NaScPd6O8 (Pm-3)

NaScPd6O8 was built from NaLuPd6O8 (Pm-3) by replacing Lu by Sc.

How was it computed?
We optimised the atoms and lattice with plane-wave PBEsol in VASP, keeping the symmetry. For comparison we relaxed it with the machine-learned potential SevenNet-l3i5 and LAK (VASP).

Computing times, on virtual CPUs of a shared server
Method | k-points | One run
PBEsol (VASP) | 5×5×5 | 33 s on 6 CPUs
LAK (VASP) | 5×5×5 | 82 s on 16 CPUs
HSE06 (VASP) | 3×3×3 | 9.2 min on 8 CPUs
SevenNet-l3i5 | n/a | 1.1 s on 1 CPU
One run is the wall time to compute the 16-atom cell from scratch, at fixed geometry with those k-points, plus any analysis of its bands, orbitals and charges, which differs between methods.

What does the calculation predict?
Property | Method and value
Formation energy (eV/atom) | PBEsol gives −1.157, SevenNet-l3i5 gives −1.034
Volume per atom (Å³) | PBEsol gives 11.47, SevenNet-l3i5 gives 12.13, LAK gives 12.30
Bulk modulus (GPa) | SevenNet-l3i5 gives 147
Highest TO phonon at Γ (cm⁻¹) | PBEsol gives 614, SevenNet-l3i5 gives 491

It has no band gap in PBEsol.

What is known of its stability?
At 0 K, PBEsol finds no imaginary vibration at the zone centre.

Where are the atoms?
The crystal is cubic (Pm-3). Its primitive cell in fractional coordinates:
a, b, c = 5.683, 5.683, 5.683 Å; α, β, γ = 90°, 90°, 90°
O 0.2335 0.7665 0.2335
O 0.7665 0.2335 0.2335
O 0.2335 0.2335 0.7665
O 0.7665 0.7665 0.7665
O 0.7665 0.2335 0.7665
O 0.2335 0.7665 0.7665
O 0.7665 0.7665 0.2335
O 0.2335 0.2335 0.2335
Na 0.5 0.5 0.5
Pd 0.7528 0.5 0
Pd 0.5 0 0.7528
Pd 0 0.7528 0.5
Pd 0.5 0 0.2472
Pd 0 0.2472 0.5
Pd 0.2472 0.5 0
Sc 0 0 0

Sc has 8 O at 2.30 Å.